Computed properties of Hf2Nb2CN3 (P4mm)

Hf2Nb2CN3 was modelled from Ti2Nb2CN3 (P4mm; itself made from TiN by substitution) by replacing Ti by Hf.

Method
We optimised the atoms and lattice with plane-wave r2SCAN in our DFT code, keeping the symmetry. For comparison we relaxed it with PBEsol (our DFT code) and the machine-learned potential PET-OMAD-S.

Computing times, on virtual CPUs of a shared Intel Xeon server
Method | k-points | One run
r2SCAN (our DFT code) | 12×12×4 | 2.5 min on 1 CPU
r2SCAN (VASP) | 12×12×4 | not given
PBEsol (our DFT code) | 12×12×4 | 91 s on 1 CPU
OFR2 (VASP) | 12×12×4 | not given
r2SCAN+rVV10 (our DFT code) | 12×12×4 | 1.9 min on 1 CPU
HSE06 (our DFT code) | 10×10×3 | 1.7 min on 4 CPUs
HSEsol (our DFT code) | 10×10×3 | 1.8 min on 4 CPUs
PET-OMAD-S | n/a | 1.5 s on 1 CPU
One run is the wall time to compute the 8-atom cell from scratch, at fixed geometry with those k-points, plus any analysis of its bands, orbitals and charges, which differs between methods.

A machine-learned potential finds that this structure, once disturbed, distorts and gains at least 5 meV per atom. The formation energy's elemental references include diamond-cubic C. The density of states is a broadened average over interpolated bands, and can be 20% or more from the value at the Fermi level itself.

Structure
The crystal is tetragonal (P4mm). Its primitive cell in POSCAR format:
Hf2Nb2CN3
1.0
3.1745 0 0
0 3.1745 0
0 0 9.0431
C N Hf Nb
1 3 2 2
Direct
0 0 0.7489
0 0 0.2527
0.5 0.5 0.4953
0.5 0.5 0.0027
0.5 0.5 0.2419
0 0 0.5095
0 0 0.987
0.5 0.5 0.7619

Properties
Property | Method and value
Formation energy (eV/atom) | r2SCAN gives −1.413, PBEsol gives −1.393, PET-OMAD-S gives −1.437
Volume per atom (Å³) | r2SCAN gives 11.39, PBEsol gives 11.13, PET-OMAD-S gives 11.14
Bulk modulus (GPa) | PET-OMAD-S gives 256
Density of states at E_F (states/eV per atom) | r2SCAN gives 0.33, PBEsol gives 0.32
Highest phonon at Γ (cm⁻¹) | PBEsol gives 672, PET-OMAD-S gives 678

It has no band gap in r2SCAN, and the states at the Fermi level are mainly Nb d and Hf d. It has none in HSE06 or HSEsol either.

Stability
At 0 K, PBEsol finds no imaginary vibration at the zone centre, though PET-OMAD-S finds it unstable, with imaginary vibration in a supercell of 32 atoms (down to 180i cm⁻¹).